Relaxed structures: Hf2V3Pt

A uniaxial stress strained Hf2V3Pt along [0001]. Positive strain is tensile. Indices refer to the conventional cell of the ordered crystal (R-3m). On the cubic axes of the simpler crystal in which V and Pt aren't told apart, [0001] is of the type <111>. The atoms and the rest of the lattice relaxed, so that the only stress is the imposed one.

Hf2V3Pt (R-3m), relaxed in r2SCAN+D3(BJ) (our DFT code):
{"group": "R-3m", "cell": {"a": 5.052, "c": 13.041}, "sites": [["Hf", "6c", 0, 0, 0.3748], ["Pt", "3a", 0, 0, 0], ["V", "9d", 0, 0.5, 0.5]]}

Hf2V3Pt (R-3m), relaxed in OFR2 (VASP):
{"group": "R-3m", "cell": {"a": 5.051, "c": 13.026}, "sites": [["Hf", "6c", 0, 0, 0.3748], ["Pt", "3a", 0, 0, 0], ["V", "9d", 0, 0.5, 0.5]]}

Hf2V3Pt (R-3m), relaxed in HSEsol+SOC (our DFT code):
{"group": "R-3m", "cell": {"a": 5.02, "c": 12.991}, "sites": [["Hf", "6c", 0, 0, 0.375], ["Pt", "3a", 0, 0, 0], ["V", "9d", 0, 0.5, 0.5]]}

Hf2V3Pt (R-3m), -1.5% uniaxial strain along [0001], relaxed in r2SCAN (our DFT code):
{"group": "R-3m", "cell": {"a": 5.107, "c": 12.897}, "sites": [["Hf", "6c", 0, 0, 0.3748], ["Pt", "3a", 0, 0, 0], ["V", "9d", 0, 0.5, 0.5]]}

Hf2V3Pt (R-3m), -1.5% uniaxial strain along [0001], relaxed in PBEsol (our DFT code):
{"group": "R-3m", "cell": {"a": 5.057, "c": 12.871}, "sites": [["Hf", "6c", 0, 0, 0.3746], ["Pt", "3a", 0, 0, 0], ["V", "9d", 0, 0.5, 0.5]]}

Hf2V3Pt (R-3m), -1.5% uniaxial strain along [0001], relaxed in r2SCAN+D3(BJ) (our DFT code):
{"group": "R-3m", "cell": {"a": 5.078, "c": 12.846}, "sites": [["Hf", "6c", 0, 0, 0.3748], ["Pt", "3a", 0, 0, 0], ["V", "9d", 0, 0.5, 0.5]]}

Hf2V3Pt (R-3m), -1.5% uniaxial strain along [0001], relaxed in OFR2 (VASP):
{"group": "R-3m", "cell": {"a": 5.079, "c": 12.831}, "sites": [["Hf", "6c", 0, 0, 0.3748], ["Pt", "3a", 0, 0, 0], ["V", "9d", 0, 0.5, 0.5]]}

Hf2V3Pt (R-3m), -1.5% uniaxial strain along [0001], relaxed in HSE06 (our DFT code):
{"group": "R-3m", "cell": {"a": 5.095, "c": 12.878}, "sites": [["Hf", "6c", 0, 0, 0.3753], ["Pt", "3a", 0, 0, 0], ["V", "9d", 0, 0.5, 0.5]]}

Hf2V3Pt (R-3m), -1.5% uniaxial strain along [0001], relaxed in HSEsol+SOC (our DFT code):
{"group": "R-3m", "cell": {"a": 5.045, "c": 12.796}, "sites": [["Hf", "6c", 0, 0, 0.375], ["Pt", "3a", 0, 0, 0], ["V", "9d", 0, 0.5, 0.5]]}

Hf2V3Pt (R-3m), -0.75% uniaxial strain along [0001], relaxed in r2SCAN (our DFT code):
{"group": "R-3m", "cell": {"a": 5.094, "c": 12.996}, "sites": [["Hf", "6c", 0, 0, 0.3748], ["Pt", "3a", 0, 0, 0], ["V", "9d", 0, 0.5, 0.5]]}

Hf2V3Pt (R-3m), -0.75% uniaxial strain along [0001], relaxed in PBEsol (our DFT code):
{"group": "R-3m", "cell": {"a": 5.043, "c": 12.969}, "sites": [["Hf", "6c", 0, 0, 0.3746], ["Pt", "3a", 0, 0, 0], ["V", "9d", 0, 0.5, 0.5]]}

Hf2V3Pt (R-3m), -0.75% uniaxial strain along [0001], relaxed in r2SCAN+D3(BJ) (our DFT code):
{"group": "R-3m", "cell": {"a": 5.065, "c": 12.944}, "sites": [["Hf", "6c", 0, 0, 0.3748], ["Pt", "3a", 0, 0, 0], ["V", "9d", 0, 0.5, 0.5]]}

Hf2V3Pt (R-3m), -0.75% uniaxial strain along [0001], relaxed in OFR2 (VASP):
{"group": "R-3m", "cell": {"a": 5.065, "c": 12.928}, "sites": [["Hf", "6c", 0, 0, 0.3748], ["Pt", "3a", 0, 0, 0], ["V", "9d", 0, 0.5, 0.5]]}

Hf2V3Pt (R-3m), -0.75% uniaxial strain along [0001], relaxed in HSE06 (our DFT code):
{"group": "R-3m", "cell": {"a": 5.082, "c": 12.976}, "sites": [["Hf", "6c", 0, 0, 0.3752], ["Pt", "3a", 0, 0, 0], ["V", "9d", 0, 0.5, 0.5]]}

Hf2V3Pt (R-3m), -0.75% uniaxial strain along [0001], relaxed in HSEsol+SOC (our DFT code):
{"group": "R-3m", "cell": {"a": 5.032, "c": 12.893}, "sites": [["Hf", "6c", 0, 0, 0.375], ["Pt", "3a", 0, 0, 0], ["V", "9d", 0, 0.5, 0.5]]}

Hf2V3Pt (R-3m), +0.75% uniaxial strain along [0001], relaxed in r2SCAN (our DFT code):
{"group": "R-3m", "cell": {"a": 5.068, "c": 13.192}, "sites": [["Hf", "6c", 0, 0, 0.3748], ["Pt", "3a", 0, 0, 0], ["V", "9d", 0, 0.5, 0.5]]}

Hf2V3Pt (R-3m), +0.75% uniaxial strain along [0001], relaxed in PBEsol (our DFT code):
{"group": "R-3m", "cell": {"a": 5.017, "c": 13.165}, "sites": [["Hf", "6c", 0, 0, 0.3747], ["Pt", "3a", 0, 0, 0], ["V", "9d", 0, 0.5, 0.5]]}

Hf2V3Pt (R-3m), +0.75% uniaxial strain along [0001], relaxed in r2SCAN+D3(BJ) (our DFT code):
{"group": "R-3m", "cell": {"a": 5.039, "c": 13.139}, "sites": [["Hf", "6c", 0, 0, 0.3748], ["Pt", "3a", 0, 0, 0], ["V", "9d", 0, 0.5, 0.5]]}

Hf2V3Pt (R-3m), +0.75% uniaxial strain along [0001], relaxed in OFR2 (VASP):
{"group": "R-3m", "cell": {"a": 5.038, "c": 13.124}, "sites": [["Hf", "6c", 0, 0, 0.3748], ["Pt", "3a", 0, 0, 0], ["V", "9d", 0, 0.5, 0.5]]}

Hf2V3Pt (R-3m), +0.75% uniaxial strain along [0001], relaxed in HSE06 (our DFT code):
{"group": "R-3m", "cell": {"a": 5.058, "c": 13.172}, "sites": [["Hf", "6c", 0, 0, 0.3752], ["Pt", "3a", 0, 0, 0], ["V", "9d", 0, 0.5, 0.5]]}

Hf2V3Pt (R-3m), +0.75% uniaxial strain along [0001], relaxed in HSEsol+SOC (our DFT code):
{"group": "R-3m", "cell": {"a": 5.007, "c": 13.088}, "sites": [["Hf", "6c", 0, 0, 0.375], ["Pt", "3a", 0, 0, 0], ["V", "9d", 0, 0.5, 0.5]]}

Hf2V3Pt (R-3m), +1.5% uniaxial strain along [0001], relaxed in r2SCAN (our DFT code):
{"group": "R-3m", "cell": {"a": 5.055, "c": 13.29}, "sites": [["Hf", "6c", 0, 0, 0.3749], ["Pt", "3a", 0, 0, 0], ["V", "9d", 0, 0.5, 0.5]]}

Hf2V3Pt (R-3m), +1.5% uniaxial strain along [0001], relaxed in PBEsol (our DFT code):
{"group": "R-3m", "cell": {"a": 5.005, "c": 13.263}, "sites": [["Hf", "6c", 0, 0, 0.3748], ["Pt", "3a", 0, 0, 0], ["V", "9d", 0, 0.5, 0.5]]}

Hf2V3Pt (R-3m), +1.5% uniaxial strain along [0001], relaxed in r2SCAN+D3(BJ) (our DFT code):
{"group": "R-3m", "cell": {"a": 5.027, "c": 13.237}, "sites": [["Hf", "6c", 0, 0, 0.3748], ["Pt", "3a", 0, 0, 0], ["V", "9d", 0, 0.5, 0.5]]}

Hf2V3Pt (R-3m), +1.5% uniaxial strain along [0001], relaxed in OFR2 (VASP):
{"group": "R-3m", "cell": {"a": 5.026, "c": 13.221}, "sites": [["Hf", "6c", 0, 0, 0.3749], ["Pt", "3a", 0, 0, 0], ["V", "9d", 0, 0.5, 0.5]]}

Hf2V3Pt (R-3m), +1.5% uniaxial strain along [0001], relaxed in HSE06 (our DFT code):
{"group": "R-3m", "cell": {"a": 5.046, "c": 13.271}, "sites": [["Hf", "6c", 0, 0, 0.3752], ["Pt", "3a", 0, 0, 0], ["V", "9d", 0, 0.5, 0.5]]}

Hf2V3Pt (R-3m), +1.5% uniaxial strain along [0001], relaxed in HSEsol+SOC (our DFT code):
{"group": "R-3m", "cell": {"a": 4.996, "c": 13.186}, "sites": [["Hf", "6c", 0, 0, 0.375], ["Pt", "3a", 0, 0, 0], ["V", "9d", 0, 0.5, 0.5]]}

Hf2V3Pt (R-3m), +1.5% uniaxial strain along [0001], other dimensions held, relaxed in r2SCAN (our DFT code):
{"group": "R-3m", "cell": {"a": 5.08, "c": 13.29}, "sites": [["Hf", "6c", 0, 0, 0.3749], ["Pt", "3a", 0, 0, 0], ["V", "9d", 0, 0.5, 0.5]]}

Hf2V3Pt (R-3m), +1.5% uniaxial strain along [0001], other dimensions held, relaxed in PBEsol (our DFT code):
{"group": "R-3m", "cell": {"a": 5.03, "c": 13.263}, "sites": [["Hf", "6c", 0, 0, 0.3748], ["Pt", "3a", 0, 0, 0], ["V", "9d", 0, 0.5, 0.5]]}

Hf2V3Pt (R-3m), +1.5% uniaxial strain along [0001], other dimensions held, relaxed in r2SCAN+D3(BJ) (our DFT code):
{"group": "R-3m", "cell": {"a": 5.052, "c": 13.237}, "sites": [["Hf", "6c", 0, 0, 0.3748], ["Pt", "3a", 0, 0, 0], ["V", "9d", 0, 0.5, 0.5]]}

Hf2V3Pt (R-3m), +1.5% uniaxial strain along [0001], other dimensions held, relaxed in OFR2 (VASP):
{"group": "R-3m", "cell": {"a": 5.051, "c": 13.221}, "sites": [["Hf", "6c", 0, 0, 0.3749], ["Pt", "3a", 0, 0, 0], ["V", "9d", 0, 0.5, 0.5]]}

Hf2V3Pt (R-3m), +1.5% uniaxial strain along [0001], other dimensions held, relaxed in HSE06 (our DFT code):
{"group": "R-3m", "cell": {"a": 5.07, "c": 13.271}, "sites": [["Hf", "6c", 0, 0, 0.3753], ["Pt", "3a", 0, 0, 0], ["V", "9d", 0, 0.5, 0.5]]}

Hf2V3Pt (R-3m), +1.5% uniaxial strain along [0001], other dimensions held, relaxed in HSEsol+SOC (our DFT code):
{"group": "R-3m", "cell": {"a": 5.02, "c": 13.186}, "sites": [["Hf", "6c", 0, 0, 0.3751], ["Pt", "3a", 0, 0, 0], ["V", "9d", 0, 0.5, 0.5]]}
